Relaxed structures: TiCrO4

In TiCrO4, one Cr atom in 4 was replaced by Mn or Fe. All runs used one cell of 24 atoms, in which the atoms and the lattice relaxed.

Mn substituting for Cr in TiCrO4 (Cmmm), 1 in 4, spin-polarized, relaxed in PBE (VASP):
{"group": "Immm", "cell": {"a": 6.431, "b": 6.473, "c": 11.743}, "sites": [["Cr", "2b", 0, 0.5, 0.5], ["Cr", "4j", 0, 0.5, 0.2501], ["Mn", "2d", 0, 0.5, 0], ["O", "4e", 0.1991, 0, 0], ["O", "4f", 0.1998, 0, 0.5], ["O", "8l", 0, 0.3092, 0.1239], ["O", "8l", 0, 0.311, 0.3743], ["O", "8m", 0.1992, 0, 0.2508], ["Ti", "4i", 0, 0, 0.1245], ["Ti", "4i", 0, 0, 0.3747]]}

Fe substituting for Cr in TiCrO4 (Cmmm), 1 in 4, spin-polarized, relaxed in PBE (VASP):
{"group": "Immm", "cell": {"a": 6.422, "b": 6.465, "c": 11.737}, "sites": [["Cr", "2b", 0, 0.5, 0.5], ["Cr", "4j", 0, 0.5, 0.2494], ["Fe", "2d", 0, 0.5, 0], ["O", "4e", 0.199, 0, 0], ["O", "4f", 0.2022, 0, 0.5], ["O", "8l", 0, 0.3095, 0.1245], ["O", "8l", 0, 0.3107, 0.3744], ["O", "8m", 0.1991, 0, 0.251], ["Ti", "4i", 0, 0, 0.1241], ["Ti", "4i", 0, 0, 0.3744]]}
